Relaxed structures: Tl2GeS3

In Tl2GeS3, one Ge atom in 6 was replaced by Nb or Bi. All runs used one cell of 36 atoms, in which the atoms and the lattice relaxed.

Tl2GeS3 (P-1), relaxed in r2SCAN+rVV10 (our DFT code):
{"group": "P-1", "cell": {"a": 6.656, "b": 6.698, "c": 8.388, "alpha": 111.21, "beta": 90.8, "gamma": 112.64}, "sites": [["Ge", "2i", 0.4527, 0.5692, 0.1861], ["S", "2i", 0.1157, 0.4902, 0.2338], ["S", "2i", 0.2885, 0.2454, 0.5861], ["S", "2i", 0.4716, 0.2373, 0.9953], ["Tl", "2i", 0.0593, 0.8868, 0.1714], ["Tl", "2i", 0.3132, 0.7451, 0.6126]]}

Tl2GeS3 (P-1), relaxed in rVV10 (our DFT code):
{"group": "P-1", "cell": {"a": 6.734, "b": 6.869, "c": 8.501, "alpha": 89.96, "beta": 68.62, "gamma": 66.15}, "sites": [["Ge", "2i", 0.429, 0.4511, 0.1867], ["S", "2i", 0.2322, 0.7085, 0.4144], ["S", "2i", 0.2332, 0.53, 0.0031], ["S", "2i", 0.482, 0.8852, 0.7668], ["Tl", "2i", 0.1116, 0.0619, 0.173], ["Tl", "2i", 0.2606, 0.3112, 0.6152]]}

Tl2GeS3 (P-1), relaxed in vdW-DF3-opt1 (Quantum ESPRESSO):
{"group": "P-1", "cell": {"a": 6.622, "b": 6.622, "c": 8.368, "alpha": 111.23, "beta": 90.81, "gamma": 112.88}, "sites": [["Ge", "2i", 0.4524, 0.5692, 0.1872], ["S", "2i", 0.1101, 0.4851, 0.2343], ["S", "2i", 0.2837, 0.2384, 0.5831], ["S", "2i", 0.4718, 0.2316, 0.9946], ["Tl", "2i", 0.0601, 0.8882, 0.1695], ["Tl", "2i", 0.3148, 0.747, 0.6122]]}

Nb substituting for Ge in Tl2GeS3 (P-1), 1 in 6, spin-polarized, relaxed in r2SCAN+rVV10 (our DFT code):
36
Lattice="-1.0135 4.8252 7.7047 0.3704 -7.5346 7.8328 9.3416 6.1857 -0.093" pbc="T T T"
Tl 1.368 0.084 1.333
Nb 4.623 2.57 1.498
Tl 8.031 3.703 2.97
S 4.758 3.916 3.313
S 7.61 1.017 4.519
S 0.935 0.993 4.554
Tl 7.045 7.27 4.62
Tl 4.4 1.12 4.859
S 5.267 -1.698 5.843
S 1.248 4.402 5.931
S 7.928 4.418 5.889
Ge 1.041 2.269 6.306
Ge 7.739 2.285 6.274
Tl 4.255 4.793 6.34
Tl 1.587 -1.498 6.427
S 5.298 7.827 7.586
S 3.388 -4.203 7.748
S 2.667 1.536 7.729
S 9.38 1.552 7.676
S 6.04 1.924 7.745
S -0.67 1.906 7.761
Tl 4.491 -1.159 8.994
Tl 7.111 4.954 9.008
Ge 7.682 1.181 9.141
Ge 0.955 1.153 9.174
S 0.768 -0.982 9.541
S 7.494 -0.958 9.507
S 3.401 5.175 9.652
Tl 4.277 2.336 10.666
Tl 1.615 -3.845 10.817
S 1.052 2.422 10.934
S 7.786 2.458 10.893
S 3.947 -0.372 12.242
Tl 0.77 -0.288 12.489
Ge 4.053 0.976 13.965
Tl 7.234 3.339 14.057

Nb substituting for Ge in Tl2GeS3 (P-1), 1 in 6, spin-polarized, relaxed in rVV10 (our DFT code):
36
Lattice="-0.8753 4.9655 7.8073 0.2243 -7.7136 7.8994 9.5162 6.5802 -0.0381" pbc="T T T"
Tl 1.351 0.114 1.388
Nb 4.65 2.735 1.518
Tl 8.082 4.037 3.023
S 4.767 4.078 3.363
S 1.088 1.111 4.598
S 7.804 1.281 4.597
Tl 7.318 7.648 4.759
Tl 4.52 1.255 4.947
S 5.212 -1.593 5.938
S 1.318 4.585 6.038
S 8.02 4.752 6.023
Ge 1.139 2.406 6.387
Ge 7.87 2.573 6.388
Tl 4.402 5.047 6.426
Tl 1.592 -1.459 6.459
S 3.296 -4.204 7.815
S 6.107 2.17 7.837
S 5.54 8.127 7.795
S 8.885 8.583 7.788
S -0.002 -4.767 7.883
S 2.774 1.644 7.856
Tl 4.511 -1.084 9.155
Tl 7.287 5.294 9.194
Ge 1.002 1.227 9.286
Ge 7.749 1.408 9.287
S 0.842 -0.953 9.64
S 7.589 -0.776 9.646
S 3.587 5.459 9.772
Tl 4.342 2.56 10.793
Tl 1.502 -3.848 10.913
S 1.056 2.519 11.081
S 7.802 2.709 11.073
S 4.134 -0.231 12.361
Tl 0.872 -0.251 12.651
Ge 4.175 1.157 14.123
Tl 7.393 3.665 14.233

Bi substituting for Ge in Tl2GeS3 (P-1), 1 in 6, relaxed in r2SCAN+rVV10 (our DFT code):
36
Lattice="-0.9335 4.8613 7.6602 0.2142 -7.7177 7.859 9.3546 6.4804 -0.1565" pbc="T T T"
Bi 4.032 2.537 1.401
Tl 1.5 -0.151 1.615
Tl 7.732 3.819 2.881
S 4.771 4.08 3.255
S 0.925 1.189 4.473
S 7.618 1.166 4.531
Tl 7.077 7.601 4.604
Tl 4.503 1.115 4.814
S 5.51 -1.706 5.7
S 7.835 4.587 5.86
S 1.331 4.491 5.967
Tl 4.377 4.932 6.132
Tl 1.408 -1.326 6.288
Ge 1.09 2.355 6.309
Ge 7.731 2.448 6.279
S 2.954 -3.671 7.249
S 5.153 7.935 7.552
S 2.673 1.521 7.699
S -0.65 1.952 7.732
S 6.011 2.048 7.717
S -0.011 -4.793 7.859
Tl 6.965 5.106 9.004
Tl 4.458 -1.246 9.057
Ge 0.95 1.079 9.119
Ge 7.628 1.289 9.126
S 0.739 -1.058 9.382
S 7.471 -0.84 9.545
S 3.713 4.954 9.678
Tl 4.306 2.344 10.593
Tl 1.382 -3.853 10.908
S 1.105 2.272 10.942
S 7.675 2.608 10.864
S 3.933 -0.299 12.181
Tl 0.757 -0.399 12.431
Ge 3.969 1.117 13.864
Tl 7.461 3.548 14.077

Bi substituting for Ge in Tl2GeS3 (P-1), 1 in 6, relaxed in rVV10 (our DFT code) (doubtful: it relaxed to a cell whose proportions differ from the given one's by over 8%):
36
Lattice="-0.7815 5.0741 7.7612 -0.0674 -8.0385 7.9217 9.4701 7.0877 -0.1642" pbc="T T T"
Bi 3.942 2.716 1.395
Tl 1.369 -0.077 1.655
Tl 7.692 4.294 2.914
S 4.585 4.293 3.322
S 1.231 1.555 4.428
S 7.818 1.586 4.552
Tl 7.402 8.053 4.672
Tl 4.575 1.31 4.857
S 5.258 -1.645 5.887
S 7.922 5.028 5.98
Tl 1.427 -1.191 6.225
S 1.412 4.834 6.196
Tl 4.517 5.355 6.175
Ge 1.221 2.635 6.37
Ge 7.841 2.849 6.375
S 2.682 -3.755 7.2
S 8.827 9.24 7.518
S 6.004 2.413 7.713
S 5.339 8.348 7.735
S 2.748 1.694 7.836
S -0.093 -5.086 8.09
Tl 4.231 -1.26 9.139
Ge 0.904 1.217 9.154
Ge 7.527 1.548 9.23
Tl 6.979 5.48 9.179
S 0.723 -0.965 9.347
S 7.34 -0.636 9.563
S 3.82 5.312 9.752
Tl 4.198 2.652 10.76
S 0.93 2.391 11.042
Tl 1.061 -3.699 11.06
S 7.407 2.824 11.05
S 4.1 -0.071 12.264
Tl 0.854 -0.375 12.493
Ge 3.955 1.3 14.037
Tl 7.433 4.053 14.171

Bi substituting for Ge in Tl2GeS3 (P-1), 1 in 6, relaxed in vdW-DF3-opt1 (Quantum ESPRESSO):
36
Lattice="-0.889 4.8105 7.6235 0.1146 -7.7619 7.8897 9.2269 6.5725 -0.2183" pbc="T T T"
Bi 3.87 2.544 1.328
Tl 1.412 -0.156 1.622
Tl 7.569 3.833 2.863
S 4.599 4.109 3.208
S 1.009 1.273 4.391
S 7.563 1.182 4.507
Tl 7.012 7.616 4.55
Tl 4.434 1.21 4.744
S 5.289 -1.653 5.699
S 7.723 4.623 5.836
S 1.301 4.553 6.025
Tl 4.348 4.951 6.101
Tl 1.403 -1.255 6.203
Ge 1.091 2.386 6.288
Ge 7.658 2.469 6.28
S 2.738 -3.671 7.165
S 8.537 8.498 7.449
S 5.09 7.939 7.506
S 2.672 1.51 7.681
S 5.891 2.053 7.673
S 0.016 -4.907 7.965
Tl 4.286 -1.306 8.993
Tl 6.805 5.067 8.973
Ge 0.91 1.033 9.067
Ge 7.476 1.263 9.126
S 0.727 -1.125 9.287
S 7.303 -0.887 9.531
S 3.681 4.941 9.627
Tl 4.216 2.295 10.549
S 1.026 2.213 10.921
S 7.448 2.597 10.876
Tl 1.281 -3.789 10.974
S 3.902 -0.372 12.124
Tl 0.741 -0.474 12.336
Ge 3.839 1.081 13.799
Tl 7.281 3.534 14.043
